Relaxed structures: Rb2Cd2OSe2

In Rb2Cd2OSe2, a fraction x of the Cd atoms was replaced by Zn. Every composition used one cell of 7 atoms with 2 of these sites, and the atoms and the lattice relaxed.

Rb2Cd2OSe2 (C2/m), relaxed in mBEEF (VASP):
{"group": "C2/m", "cell": {"a": 13.342, "b": 4.335, "c": 7.993, "beta": 121.28}, "sites": [["Cd", "4i", 0.1782, 0, 0.0745], ["O", "2a", 0, 0, 0], ["Rb", "4i", 0.0507, 0.5, 0.2974], ["Se", "4i", 0.1918, 0, 0.7368]]}

Rb2ZnCdOSe2 (Cm), relaxed in PBEsol (our DFT code):
{"group": "Cm", "cell": {"a": 12.726, "b": 4.146, "c": 7.78, "beta": 121.59}, "sites": [["Cd", "2a", 0.175, 0, 0.0715], ["O", "2a", 0.4889, 0.5, 0.9934], ["Rb", "2a", 0.0478, 0.5, 0.2961], ["Rb", "2a", 0.447, 0, 0.6994], ["Se", "2a", 0.201, 0, 0.7484], ["Se", "2a", 0.3156, 0.5, 0.2608], ["Zn", "2a", 0.3246, 0.5, 0.9303]]}

Rb2ZnCdOSe2 (Cm), relaxed in mBEEF (VASP):
{"group": "Cm", "cell": {"a": 12.881, "b": 4.231, "c": 7.995, "beta": 121.36}, "sites": [["Cd", "2a", 0.1743, 0, 0.0703], ["O", "2a", 0.4882, 0.5, 0.9936], ["Rb", "2a", 0.0501, 0.5, 0.2995], ["Rb", "2a", 0.4473, 0, 0.697], ["Se", "2a", 0.2033, 0, 0.7545], ["Se", "2a", 0.3122, 0.5, 0.2543], ["Zn", "2a", 0.3247, 0.5, 0.9307]]}

Rb2Zn2OSe2 (C2/m), relaxed in PBEsol (our DFT code):
{"group": "C2/m", "cell": {"a": 12.266, "b": 4.045, "c": 7.752, "beta": 121.45}, "sites": [["O", "2a", 0, 0, 0], ["Rb", "4i", 0.0511, 0.5, 0.3026], ["Se", "4i", 0.1985, 0, 0.7579], ["Zn", "4i", 0.1714, 0, 0.0651]]}
